Relaxed structures: RuRh

Biaxial strain was applied to RuRh in the (11-20) plane. Positive strain is tensile. Indices refer to the conventional cell of the ordered crystal (R-3m). On the cubic axes of the simpler crystal in which Ru and Rh aren't told apart, (11-20) is of the type {110}. The atoms and the rest of the lattice relaxed, so that the only stress is the imposed one.

RuRh (R-3m), relaxed in r2SCAN (VASP):
{"group": "R-3m", "cell": {"a": 2.675, "c": 13.221}, "sites": [["Rh", "3b", 0, 0, 0.5], ["Ru", "3a", 0, 0, 0]]}

RuRh (R-3m), relaxed in revTPSS (VASP):
{"group": "R-3m", "cell": {"a": 2.671, "c": 13.19}, "sites": [["Rh", "3b", 0, 0, 0.5], ["Ru", "3a", 0, 0, 0]]}

RuRh (R-3m), -0.75% biaxial strain in the (11-20) plane, relaxed in r2SCAN (VASP):
{"group": "C2/m", "cell": {"a": 4.599, "b": 2.687, "c": 4.635, "beta": 109.31}, "sites": [["Rh", "2d", 0, 0.5, 0.5], ["Ru", "2a", 0, 0, 0]]}

RuRh (R-3m), -0.75% biaxial strain in the (11-20) plane, relaxed in PBE (Quantum ESPRESSO):
{"group": "C2/m", "cell": {"a": 4.63, "b": 2.705, "c": 4.662, "beta": 109.33}, "sites": [["Rh", "2d", 0, 0.5, 0.5], ["Ru", "2a", 0, 0, 0]]}

RuRh (R-3m), -0.75% biaxial strain in the (11-20) plane, relaxed in revTPSS (VASP):
{"group": "C2/m", "cell": {"a": 4.591, "b": 2.682, "c": 4.624, "beta": 109.32}, "sites": [["Rh", "2d", 0, 0.5, 0.5], ["Ru", "2a", 0, 0, 0]]}

RuRh (R-3m), -1.5% biaxial strain in the (11-20) plane, relaxed in r2SCAN (VASP):
{"group": "C2/m", "cell": {"a": 4.564, "b": 2.7, "c": 4.6, "beta": 109.31}, "sites": [["Rh", "2d", 0, 0.5, 0.5], ["Ru", "2a", 0, 0, 0]]}

RuRh (R-3m), -1.5% biaxial strain in the (11-20) plane, relaxed in PBE (Quantum ESPRESSO):
{"group": "C2/m", "cell": {"a": 4.595, "b": 2.717, "c": 4.627, "beta": 109.33}, "sites": [["Rh", "2d", 0, 0.5, 0.5], ["Ru", "2a", 0, 0, 0]]}

RuRh (R-3m), -1.5% biaxial strain in the (11-20) plane, relaxed in revTPSS (VASP):
{"group": "C2/m", "cell": {"a": 4.556, "b": 2.695, "c": 4.589, "beta": 109.32}, "sites": [["Rh", "2d", 0, 0.5, 0.5], ["Ru", "2a", 0, 0, 0]]}

RuRh (R-3m), -2.25% biaxial strain in the (11-20) plane, relaxed in r2SCAN (VASP):
{"group": "C2/m", "cell": {"a": 4.529, "b": 2.714, "c": 4.565, "beta": 109.31}, "sites": [["Rh", "2d", 0, 0.5, 0.5], ["Ru", "2a", 0, 0, 0]]}

RuRh (R-3m), -2.25% biaxial strain in the (11-20) plane, relaxed in PBE (Quantum ESPRESSO):
{"group": "C2/m", "cell": {"a": 4.56, "b": 2.731, "c": 4.592, "beta": 109.33}, "sites": [["Rh", "2d", 0, 0.5, 0.5], ["Ru", "2a", 0, 0, 0]]}

RuRh (R-3m), -2.25% biaxial strain in the (11-20) plane, relaxed in revTPSS (VASP):
{"group": "C2/m", "cell": {"a": 4.522, "b": 2.708, "c": 4.555, "beta": 109.32}, "sites": [["Rh", "2d", 0, 0.5, 0.5], ["Ru", "2a", 0, 0, 0]]}

RuRh (R-3m), -2.25% biaxial strain in the (11-20) plane, other dimensions held, relaxed in r2SCAN (VASP):
{"group": "C2/m", "cell": {"a": 4.529, "b": 2.675, "c": 4.565, "beta": 109.31}, "sites": [["Rh", "2d", 0, 0.5, 0.5], ["Ru", "2a", 0, 0, 0]]}

RuRh (R-3m), -2.25% biaxial strain in the (11-20) plane, other dimensions held, relaxed in PBE (Quantum ESPRESSO):
{"group": "C2/m", "cell": {"a": 4.56, "b": 2.693, "c": 4.592, "beta": 109.33}, "sites": [["Rh", "2d", 0, 0.5, 0.5], ["Ru", "2a", 0, 0, 0]]}

RuRh (R-3m), -2.25% biaxial strain in the (11-20) plane, other dimensions held, relaxed in revTPSS (VASP):
{"group": "C2/m", "cell": {"a": 4.522, "b": 2.671, "c": 4.555, "beta": 109.32}, "sites": [["Rh", "2d", 0, 0.5, 0.5], ["Ru", "2a", 0, 0, 0]]}
